Relaxed structures from a DFT study of Na on In's site in InSb (F-43m)

They can include metastable forms and reference structures, such as a clean host or a free molecule. Learned potentials proposed many of the starting structures, and made any amorphous part.

A periodic cell (In63NaSb64), relaxed in r2SCAN+rVV10 with forces of up to 0.13 eV/Å left:
128
Lattice="-13.0415 0 13.0415 0 13.0415 13.0415 -13.0415 13.0415 0" pbc="T T T"
In -9.792 6.548 3.245
In -3.309 0.046 3.299
Sb -4.891 4.891 4.886
Sb -8.153 8.153 4.887
Sb -11.41 11.418 4.86
Sb -14.659 14.692 4.88
In -3.265 3.258 6.515
In -6.524 6.525 6.518
In -16.296 9.778 6.526
In -9.801 9.79 6.506
In -13.05 13.031 6.499
In -6.52 13.008 6.519
In -13.048 19.519 6.487
Sb -11.413 8.143 8.148
Sb -4.893 8.155 8.147
Sb -17.944 14.665 8.147
Sb -11.422 14.664 8.139
Sb -8.159 4.893 8.152
Sb -14.674 11.412 8.157
Sb -8.164 11.393 8.156
Sb -14.685 17.929 8.151
In -9.762 0.025 9.755
In -6.535 3.259 9.783
In -9.8 6.515 9.793
In -3.252 6.547 9.785
In -19.557 9.78 9.791
In -13.049 9.771 9.78
In -6.516 9.79 9.793
In -9.785 13.049 9.779
In -16.306 13.05 9.781
In -13.041 16.307 9.773
In -6.51 16.282 9.769
Sb -11.412 4.851 11.407
Sb -14.669 8.134 11.418
Sb -8.156 8.142 11.409
Sb -17.932 11.416 11.414
Sb -11.416 11.406 11.405
Sb -4.866 11.416 11.401
Sb -21.208 14.684 11.424
Sb -14.673 14.676 11.411
Sb -8.145 14.662 11.418
Sb -17.928 17.928 11.395
Sb -11.415 17.936 11.411
Sb -14.668 21.22 11.411
In -13.046 6.479 13.04
In -6.558 6.471 13.027
In -16.306 9.774 13.036
In -9.789 9.774 13.04
In -19.591 13.031 13.042
In -13.048 13.039 13.041
In -6.506 13.027 13.042
In -16.312 16.306 13.043
In -9.782 16.305 13.037
In -6.495 19.521 13.042
In -13.048 19.581 13.04
In -22.879 16.265 13.109
In -16.358 22.79 13.074
Na -13.083 25.732 13.099
Sb -24.559 14.584 14.569
Sb -4.889 14.692 14.647
Sb -14.679 4.85 14.674
Sb -17.936 8.142 14.67
Sb -11.422 8.132 14.662
Sb -21.231 11.414 14.673
Sb -14.68 11.406 14.672
Sb -8.163 11.41 14.67
Sb -17.945 14.663 14.662
Sb -11.419 14.674 14.669
Sb -21.214 17.9 14.677
Sb -14.675 17.934 14.67
Sb -8.159 17.93 14.678
Sb -17.992 21.125 14.669
Sb -11.42 21.22 14.66
Sb -14.859 24.312 14.849
In -26.01 16.271 16.249
In -16.292 6.515 16.284
In -9.781 6.522 16.298
In -19.579 9.791 16.278
In -13.046 9.771 16.295
In -6.528 9.779 16.289
In -9.786 13.05 16.304
In -22.874 13.138 16.251
In -16.307 13.051 16.301
In -19.573 16.289 16.311
In -13.05 16.305 16.307
In -6.52 16.302 16.297
In -16.311 19.561 16.309
In -13.083 22.792 16.349
Sb -14.675 8.138 17.93
Sb -17.927 11.391 17.917
Sb -11.421 11.409 17.923
Sb -21.185 14.636 17.937
Sb -14.669 14.661 17.942
Sb -8.148 14.666 17.939
Sb -24.442 17.907 17.916
Sb -17.934 17.914 17.935
Sb -11.403 17.93 17.921
Sb -21.191 21.187 17.931
Sb -14.674 21.128 17.988
Sb -17.955 24.433 17.951
In -16.288 9.79 19.566
In -9.797 9.778 19.552
In -13.045 13.028 19.583
In -22.812 16.286 19.551
In -16.313 16.285 19.575
In -9.79 16.3 19.567
In -13.035 19.513 19.594
In -19.563 19.554 19.561
In -19.574 26.073 19.57
Sb -24.454 21.133 21.14
Sb -14.679 11.411 21.219
Sb -17.936 14.63 21.187
Sb -11.43 14.684 21.201
Sb -21.19 17.913 21.191
Sb -14.678 17.898 21.211
Sb -17.935 21.186 21.192
Sb -21.191 24.427 21.185
In -22.815 19.562 22.815
In -16.302 19.558 22.82
In -26.031 22.805 22.78
In -16.248 13.131 22.873
In -13.116 16.259 22.879
Sb -24.336 24.365 24.328
Sb -17.919 17.904 24.443
Sb -21.148 21.141 24.451
Sb -14.565 14.569 24.562
In -16.247 16.264 26.005
In -22.795 22.808 26.027

A periodic cell (In26NaSb27), relaxed in r2SCAN+rVV10:
54
Lattice="9.7811 0 -9.7811 0 9.7811 -9.7811 9.7811 9.7811 0" pbc="T T T"
Sb 11.051 11.056 -18.287
Sb 14.534 14.544 -17.965
Sb 17.625 17.777 -17.583
In 12.892 9.923 -16.454
In 9.831 12.896 -16.495
In 16.248 13.054 -16.288
In 9.743 6.51 -16.174
Sb 11.384 14.556 -14.805
Sb 11.425 8.197 -14.677
Sb 14.628 11.345 -14.716
Sb 14.66 17.898 -14.697
Sb 8.173 11.495 -14.626
Sb 17.914 14.577 -14.594
In 13.056 13.053 -13.097
In 6.529 6.531 -13.033
In 13.059 6.595 -13.026
In 9.781 9.8 -13.036
In 16.382 9.968 -12.964
In 9.742 3.213 -12.921
Sb 11.742 17.809 -11.688
Sb 11.433 4.905 -11.417
Sb 8.153 8.16 -11.408
Sb 14.705 8.216 -11.408
Sb 4.938 11.491 -11.388
Sb 11.41 11.453 -11.418
Sb 14.741 14.584 -11.431
Sb 8.202 14.809 -11.362
Sb 18.152 11.256 -11.185
Na 9.482 18.554 -10.053
In 6.638 3.224 -9.822
In 3.383 6.519 -9.818
In 9.78 6.515 -9.781
In 6.531 9.803 -9.776
In 13.044 9.818 -9.782
In 9.788 13.091 -9.772
In 12.842 3.106 -9.738
In 16.179 6.514 -9.702
Sb 11.397 8.181 -8.167
Sb 14.639 11.502 -8.171
Sb 11.388 14.783 -8.175
Sb 8.145 4.907 -8.125
Sb 4.89 8.198 -8.133
Sb 8.152 11.451 -8.143
In 13.006 6.51 -6.563
In 3.24 3.384 -6.539
In 6.542 6.6 -6.496
In 9.789 9.817 -6.51
In 6.441 0.192 -6.435
Sb 4.903 4.95 -4.879
Sb 11.403 11.496 -4.915
Sb 8.163 8.214 -4.849
In 9.878 6.522 -3.369
In 3.361 0.176 -3.342
In 6.569 3.397 -3.21

A periodic cell (In26NaSb27), relaxed in r2SCAN+rVV10 with forces of up to 0.13 eV/Å left:
54
Lattice="9.7811 0 -9.7811 0 9.7811 -9.7811 9.7811 9.7811 0" pbc="T T T"
In 12.887 12.945 -19.5
Sb 11.123 11.1 -18.264
Sb 14.586 14.584 -17.942
Sb 17.655 17.934 -17.667
In 9.808 12.872 -16.488
In 12.929 9.929 -16.423
In 16.264 13.047 -16.274
In 9.67 6.567 -16.211
Sb 11.384 14.516 -14.813
Sb 11.41 8.2 -14.701
Sb 14.668 11.338 -14.684
Sb 8.139 11.476 -14.632
Sb 17.924 14.585 -14.594
Sb 14.587 17.871 -14.6
In 13.075 13.048 -13.091
In 6.537 6.503 -13.002
In 13.037 6.596 -13.047
In 9.779 9.802 -13.049
In 16.409 9.931 -12.941
In 19.49 12.95 -12.897
Sb 11.897 17.725 -11.911
Sb 11.432 4.883 -11.44
Sb 8.171 8.152 -11.407
Sb 14.689 8.2 -11.422
Sb 11.411 11.45 -11.428
Sb 4.983 11.546 -11.364
Sb 14.799 14.513 -11.401
Sb 8.214 14.849 -11.367
Sb 18.248 11.107 -11.141
In 3.43 6.518 -9.867
Na 9.893 18.399 -9.908
In 9.79 6.482 -9.793
In 6.553 9.8 -9.785
In 13.039 9.808 -9.794
In 16.478 12.88 -9.815
In 9.796 13.103 -9.801
In 16.209 6.564 -9.688
Sb 8.146 4.872 -8.152
Sb 4.893 8.209 -8.154
Sb 11.401 8.158 -8.182
Sb 8.161 11.47 -8.161
Sb 14.61 11.489 -8.155
Sb 11.352 14.86 -8.226
In 3.215 3.451 -6.599
In 12.996 6.499 -6.553
In 6.54 6.578 -6.541
In 9.791 9.804 -6.549
In 6.356 0.155 -6.38
Sb 11.367 11.551 -4.984
Sb 4.893 4.963 -4.902
Sb 8.15 8.211 -4.898
In 3.359 0.345 -3.358
In 9.855 6.513 -3.435
In 6.589 3.437 -3.23

A periodic cell (In63NaSb64), relaxed in r2SCAN+rVV10:
128
Lattice="-13.0415 0 13.0415 0 13.0415 13.0415 -13.0415 13.0415 0" pbc="T T T"
In -6.514 3.271 3.249
In -3.28 0.024 3.28
In -9.794 6.544 3.258
Sb -4.891 4.899 4.889
Sb -8.155 8.161 4.89
Sb -11.411 11.42 4.854
Sb -14.659 14.688 4.879
In -6.492 0.015 6.492
In -9.784 3.262 6.529
In -3.252 3.272 6.512
In -6.525 6.532 6.521
In -16.291 9.777 6.534
In -9.808 9.796 6.505
In -13.043 13.036 6.498
In -6.515 13.005 6.52
In -13.043 19.505 6.476
Sb -17.929 14.678 8.143
Sb -11.416 14.668 8.142
Sb -8.153 4.896 8.153
Sb -11.418 8.147 8.15
Sb -4.893 8.157 8.152
Sb -14.669 11.418 8.156
Sb -8.162 11.393 8.155
Sb -14.681 17.936 8.159
In -9.727 0.059 9.726
In -6.527 3.264 9.783
In -16.305 6.523 9.787
In -9.795 6.523 9.793
In -3.258 6.547 9.795
In -19.563 9.792 9.79
In -13.046 9.78 9.786
In -6.513 9.794 9.798
In -16.301 13.056 9.78
In -9.776 13.054 9.776
In -13.036 16.309 9.775
Sb -11.407 4.859 11.406
Sb -14.665 8.141 11.421
Sb -8.151 8.146 11.416
Sb -17.924 11.418 11.412
Sb -11.408 11.414 11.407
Sb -4.866 11.417 11.404
Sb -21.201 14.701 11.433
Sb -14.668 14.681 11.415
Sb -8.142 14.668 11.416
Sb -17.93 17.93 11.405
Sb -11.411 17.941 11.41
Sb -14.681 21.221 11.428
Na -12.89 25.636 12.925
In -13.042 6.484 13.041
In -22.758 9.73 13.043
In -16.302 9.777 13.042
In -9.786 9.779 13.045
In -19.58 13.038 13.034
In -13.041 13.042 13.04
In -6.501 13.035 13.042
In -16.305 16.31 13.049
In -9.779 16.308 13.034
In -19.595 19.524 13.04
In -6.476 19.506 13.043
In -13.041 19.586 13.037
In -22.884 16.273 13.123
In -16.342 22.824 13.105
Sb -24.569 14.562 14.549
Sb -14.674 4.855 14.676
Sb -17.933 8.142 14.669
Sb -11.42 8.139 14.665
Sb -21.215 11.43 14.684
Sb -14.673 11.411 14.673
Sb -8.157 11.416 14.669
Sb -17.941 14.668 14.666
Sb -11.415 14.681 14.669
Sb -4.881 14.687 14.659
Sb -21.21 17.911 14.685
Sb -14.671 17.943 14.672
Sb -8.161 17.936 14.678
Sb -17.978 21.14 14.675
Sb -11.431 21.218 14.682
Sb -14.768 24.409 14.755
In -26.014 16.253 16.237
In -16.29 6.518 16.289
In -9.786 6.527 16.308
In -19.574 9.79 16.283
In -13.041 9.776 16.301
In -6.532 9.778 16.291
In -22.877 13.147 16.255
In -16.302 13.055 16.301
In -9.779 13.055 16.301
In -19.572 16.291 16.314
In -13.048 16.311 16.306
In -16.311 19.566 16.314
In -13.115 22.827 16.33
Sb -14.668 8.141 17.932
Sb -17.92 11.391 17.918
Sb -11.411 11.416 17.924
Sb -21.179 14.637 17.942
Sb -14.667 14.668 17.94
Sb -8.144 14.679 17.93
Sb -24.443 17.888 17.903
Sb -17.934 17.915 17.937
Sb -11.405 17.93 17.931
Sb -21.194 21.19 17.938
Sb -17.931 24.425 17.933
Sb -14.673 21.143 17.978
In -16.287 9.787 19.57
In -9.789 9.791 19.563
In -13.036 13.034 19.576
In -22.807 16.288 19.553
In -16.312 16.289 19.577
In -13.042 19.523 19.595
In -19.562 19.556 19.565
Sb -24.45 21.124 21.125
Sb -14.685 11.426 21.211
Sb -17.935 14.632 21.187
Sb -11.436 14.696 21.199
Sb -21.189 17.916 21.194
Sb -14.679 17.906 21.215
Sb -17.936 21.189 21.198
Sb -21.156 24.449 21.157
In -13.039 9.73 22.751
In -19.547 16.287 22.811
In -22.813 19.571 22.817
In -16.249 13.139 22.884
In -13.124 16.262 22.891
Sb -24.186 24.213 24.185
Sb -17.897 17.886 24.448
Sb -21.126 21.129 24.453
Sb -14.541 14.545 24.582
In -16.232 16.246 26.017

A periodic cell (In26NaSb27), relaxed in HSE06:
54
Lattice="9.7811 0 -9.7811 0 9.7811 -9.7811 9.7811 9.7811 0" pbc="T T T"
In 12.9 12.968 -19.472
Sb 11.163 11.151 -18.205
Sb 14.597 14.624 -17.945
Sb 17.688 17.902 -17.678
In 9.803 12.884 -16.456
In 12.934 9.909 -16.405
In 16.266 13.064 -16.288
In 9.717 6.574 -16.223
Sb 11.365 14.538 -14.79
Sb 11.427 8.194 -14.676
Sb 14.644 11.379 -14.704
Sb 8.147 11.454 -14.619
Sb 17.912 14.641 -14.628
Sb 14.536 17.875 -14.546
In 13.049 13.049 -13.078
In 6.524 6.506 -12.991
In 13.038 6.567 -13.021
In 9.786 9.787 -13.028
In 16.351 9.931 -12.986
In 19.459 13.014 -12.939
Sb 11.928 17.681 -11.934
Sb 11.418 4.877 -11.423
Sb 8.165 8.15 -11.394
Sb 14.687 8.203 -11.421
Sb 11.415 11.439 -11.409
Sb 14.754 14.549 -11.395
Sb 8.213 14.822 -11.362
Sb 4.982 11.552 -11.332
Sb 18.13 11.222 -11.241
Na 9.828 18.738 -10.023
In 3.411 6.523 -9.821
In 9.783 6.481 -9.779
In 6.552 9.793 -9.769
In 13.043 9.795 -9.775
In 16.419 12.925 -9.815
In 9.806 13.095 -9.784
In 16.229 6.568 -9.712
Sb 11.397 8.155 -8.166
Sb 8.161 11.471 -8.152
Sb 11.377 14.826 -8.197
Sb 8.142 4.863 -8.146
Sb 4.9 8.206 -8.131
Sb 14.629 11.465 -8.14
In 3.239 3.411 -6.573
In 12.99 6.494 -6.534
In 6.542 6.551 -6.53
In 9.784 9.799 -6.54
In 6.397 0.125 -6.392
Sb 11.341 11.56 -4.97
Sb 4.899 4.948 -4.881
Sb 8.133 8.217 -4.894
In 9.819 6.513 -3.42
In 3.305 0.39 -3.296
In 6.592 3.406 -3.223

A periodic cell (In26NaSb27, charge -1, net moment 1 μB), relaxed in HSE06:
54
Lattice="9.7811 0 -9.7811 0 9.7811 -9.7811 9.7811 9.7811 0" pbc="T T T"
In 12.932 12.98 -19.484
In 16.268 16.322 -19.465
Sb 11.193 11.231 -18.158
Sb 14.598 14.643 -17.938
Sb 17.923 17.935 -17.903
In 12.925 9.901 -16.392
In 9.824 12.945 -16.412
In 6.548 9.782 -16.311
In 16.258 13.061 -16.29
In 19.498 16.33 -16.272
Sb 11.424 8.162 -14.694
Sb 8.158 11.428 -14.674
Sb 14.61 11.405 -14.705
Sb 11.366 14.612 -14.744
Sb 17.898 14.678 -14.66
Sb 14.669 17.953 -14.684
In 9.791 9.781 -13.056
In 13.027 13.067 -13.057
In 6.502 6.542 -13.028
In 13.051 6.568 -13.018
In 16.303 9.931 -13
In 6.556 13.08 -13.027
In 19.478 13.072 -12.995
Sb 11.762 17.644 -11.714
Sb 11.424 4.894 -11.419
Sb 8.162 8.156 -11.408
Sb 14.71 8.182 -11.404
Sb 11.415 11.416 -11.409
Sb 4.915 11.473 -11.368
Sb 14.694 14.643 -11.403
Sb 8.149 14.719 -11.365
Sb 17.997 11.401 -11.342
Na 9.783 19.107 -10.159
In 6.565 3.252 -9.807
In 9.786 6.507 -9.779
In 6.533 9.787 -9.777
In 13.066 9.796 -9.773
In 9.798 13.059 -9.775
In 3.346 6.484 -9.7
Sb 11.407 8.167 -8.154
Sb 8.146 4.899 -8.133
Sb 4.899 8.2 -8.105
Sb 8.146 11.441 -8.136
Sb 14.692 11.434 -8.142
Sb 11.397 14.698 -8.115
In 3.277 3.284 -6.509
In 13.019 6.525 -6.506
In 6.545 6.556 -6.491
In 9.791 9.801 -6.511
Sb 4.9 4.92 -4.869
Sb 8.135 8.22 -4.853
Sb 11.378 11.476 -4.878
In 3.322 0.127 -3.297
In 9.754 6.486 -3.326

A periodic cell (In26NaSb27, charge -2), relaxed in HSE06:
54
Lattice="9.7811 0 -9.7811 0 9.7811 -9.7811 9.7811 9.7811 0" pbc="T T T"
In 12.858 12.877 -19.535
In 16.289 16.298 -19.281
Sb 10.98 11.078 -18.381
Sb 14.563 14.544 -17.949
Sb 18.049 18.083 -17.923
In 12.839 9.916 -16.523
In 9.822 12.877 -16.501
In 9.728 6.563 -16.283
In 6.55 9.738 -16.262
In 16.287 13.043 -16.279
In 13.041 16.261 -16.298
Sb 14.588 11.367 -14.762
Sb 11.388 14.549 -14.779
Sb 11.437 8.196 -14.697
Sb 8.159 11.459 -14.665
Sb 14.674 17.899 -14.663
Sb 17.954 14.642 -14.646
In 9.807 9.815 -13.05
In 13.07 13.047 -13.067
In 6.548 6.509 -13.023
In 13.12 6.661 -13.001
In 3.299 9.743 -13.003
In 16.372 10.108 -12.979
In 6.593 13.14 -12.985
In 10.061 16.306 -13.046
In 9.785 3.275 -12.95
Sb 11.478 4.961 -11.412
Sb 8.176 8.175 -11.403
Sb 11.444 11.432 -11.386
Sb 4.917 11.462 -11.412
Sb 14.708 14.64 -11.399
Sb 14.812 8.229 -11.343
Sb 8.216 14.795 -11.346
Sb 11.422 18.09 -11.281
Sb 18.215 11.379 -11.139
In 6.622 3.268 -9.787
In 9.818 6.545 -9.758
In 3.294 6.564 -9.843
In 6.533 9.815 -9.769
In 13.12 9.835 -9.733
In 9.83 13.095 -9.742
Sb 8.162 4.959 -8.1
Sb 4.886 8.197 -8.139
Sb 11.447 8.194 -8.122
Sb 8.19 11.433 -8.125
Sb 14.742 11.471 -8.091
Sb 11.454 14.75 -8.119
In 3.309 3.337 -6.484
In 6.58 6.66 -6.456
In 9.841 9.838 -6.446
Sb 4.948 4.984 -4.849
Sb 8.227 8.231 -4.757
Sb 11.483 11.475 -4.826
Na 8.412 8.358 -1.361

A periodic cell (In26NaSb27), relaxed in DD-RSH-CAM:
54
Lattice="9.7811 0 -9.7811 0 9.7811 -9.7811 9.7811 9.7811 0" pbc="T T T"
In 12.841 12.92 -19.472
In 16.246 16.36 -19.426
Sb 11.036 11.019 -18.348
Sb 14.577 14.59 -17.956
Sb 17.786 17.982 -17.709
In 12.876 9.946 -16.463
In 9.814 12.826 -16.529
In 16.247 13.055 -16.272
In 9.724 6.58 -16.221
Sb 11.381 14.484 -14.834
Sb 11.433 8.214 -14.681
Sb 14.633 11.336 -14.709
Sb 8.139 11.479 -14.637
Sb 17.904 14.649 -14.633
Sb 14.571 17.874 -14.588
In 13.072 13.047 -13.079
In 6.53 6.528 -12.984
In 13.07 6.632 -13.01
In 9.785 9.819 -13.047
In 9.715 3.291 -12.933
In 16.395 9.988 -12.939
Sb 11.901 17.647 -11.85
Sb 11.449 4.922 -11.408
Sb 8.17 8.18 -11.396
Sb 14.733 8.232 -11.386
Sb 11.415 11.452 -11.408
Sb 14.764 14.553 -11.392
Sb 8.203 14.825 -11.353
Sb 4.955 11.54 -11.34
Sb 18.19 11.293 -11.189
Na 9.513 18.476 -10.377
In 6.654 3.188 -9.77
In 3.422 6.5 -9.771
In 9.792 6.522 -9.776
In 6.54 9.808 -9.763
In 13.055 9.829 -9.769
In 9.796 13.098 -9.777
Sb 11.406 8.185 -8.153
Sb 11.381 14.796 -8.166
Sb 8.168 4.904 -8.116
Sb 4.902 8.216 -8.108
Sb 8.155 11.47 -8.136
Sb 14.653 11.477 -8.121
In 3.247 3.395 -6.539
In 12.993 6.494 -6.545
In 6.556 6.591 -6.489
In 9.787 9.819 -6.512
In 6.399 0.099 -6.38
Sb 4.896 4.971 -4.869
Sb 11.361 11.547 -4.923
Sb 8.164 8.226 -4.838
In 9.862 6.456 -3.436
In 3.316 0.295 -3.291
In 6.573 3.413 -3.215

A periodic cell (In26NaSb27, charge -1, net moment 1 μB), relaxed in DD-RSH-CAM:
54
Lattice="9.7811 0 -9.7811 0 9.7811 -9.7811 9.7811 9.7811 0" pbc="T T T"
In 12.85 12.914 -19.478
In 16.266 16.358 -19.398
Sb 11.032 11.053 -18.348
Sb 14.577 14.595 -17.965
Sb 17.877 18.002 -17.775
In 12.864 9.951 -16.466
In 9.82 12.839 -16.514
In 16.247 13.056 -16.279
In 9.711 6.567 -16.219
Sb 11.371 14.515 -14.815
Sb 11.429 8.214 -14.688
Sb 14.627 11.347 -14.714
Sb 8.144 11.478 -14.651
Sb 17.899 14.652 -14.631
Sb 14.62 17.91 -14.647
In 9.855 16.24 -13.175
In 13.059 13.045 -13.079
In 6.508 6.53 -13.003
In 13.07 6.637 -13.005
In 9.778 9.814 -13.049
In 9.725 3.294 -12.946
In 16.387 9.989 -12.944
Sb 11.848 17.663 -11.759
Sb 11.453 4.929 -11.409
Sb 8.161 8.172 -11.401
Sb 14.749 8.226 -11.377
Sb 11.415 11.443 -11.406
Sb 4.934 11.525 -11.36
Sb 14.735 14.581 -11.393
Sb 8.188 14.811 -11.348
Sb 18.161 11.347 -11.206
Na 9.473 18.543 -10.431
In 6.623 3.209 -9.777
In 9.79 6.518 -9.773
In 6.534 9.81 -9.773
In 13.063 9.821 -9.765
In 9.799 13.092 -9.774
In 3.4 6.48 -9.733
Sb 8.161 4.908 -8.114
Sb 4.895 8.224 -8.106
Sb 11.412 8.18 -8.149
Sb 8.155 11.463 -8.136
Sb 14.669 11.471 -8.119
Sb 11.382 14.77 -8.131
In 3.256 3.363 -6.517
In 13.009 6.488 -6.533
In 6.555 6.596 -6.487
In 9.796 9.818 -6.506
In 6.457 0.056 -6.43
Sb 4.899 4.973 -4.864
Sb 11.38 11.522 -4.893
Sb 8.169 8.227 -4.829
In 3.341 0.203 -3.309
In 6.57 3.391 -3.216

A periodic cell (In26NaSb27, charge -2), relaxed in DD-RSH-CAM:
54
Lattice="9.7811 0 -9.7811 0 9.7811 -9.7811 9.7811 9.7811 0" pbc="T T T"
In 12.842 12.86 -19.528
In 16.295 16.304 -19.268
Sb 10.953 11.04 -18.408
Sb 14.556 14.537 -17.956
Sb 18.073 18.108 -17.939
In 12.826 9.925 -16.536
In 9.83 12.861 -16.517
In 9.724 6.569 -16.287
In 6.556 9.735 -16.266
In 16.284 13.041 -16.278
In 13.04 16.257 -16.298
Sb 14.583 11.357 -14.768
Sb 11.38 14.541 -14.785
Sb 11.441 8.198 -14.703
Sb 8.161 11.463 -14.668
Sb 14.673 17.899 -14.663
Sb 17.958 14.639 -14.646
In 9.808 9.815 -13.053
In 13.072 13.047 -13.071
In 6.548 6.507 -13.023
In 13.123 6.666 -13
In 3.295 9.741 -12.997
In 16.376 10.121 -12.975
In 6.596 13.143 -12.983
In 10.074 16.312 -13.04
In 9.782 3.269 -12.942
Sb 11.484 4.96 -11.412
Sb 8.177 8.175 -11.402
Sb 11.445 11.433 -11.386
Sb 4.915 11.466 -11.41
Sb 14.708 14.638 -11.395
Sb 14.824 8.23 -11.343
Sb 8.218 14.806 -11.344
Sb 11.406 18.115 -11.256
Sb 18.231 11.362 -11.124
In 6.63 3.262 -9.79
In 9.818 6.542 -9.758
In 3.289 6.57 -9.847
In 6.531 9.815 -9.768
In 13.123 9.834 -9.735
In 9.83 13.097 -9.743
Sb 8.162 4.957 -8.095
Sb 4.879 8.2 -8.135
Sb 11.447 8.196 -8.122
Sb 8.19 11.433 -8.124
Sb 14.746 11.472 -8.091
Sb 11.454 14.755 -8.12
In 3.308 3.338 -6.485
In 6.58 6.665 -6.454
In 9.839 9.837 -6.442
Sb 4.948 4.985 -4.849
Sb 11.483 11.476 -4.822
Sb 8.227 8.232 -4.745
Na 8.409 8.356 -1.364
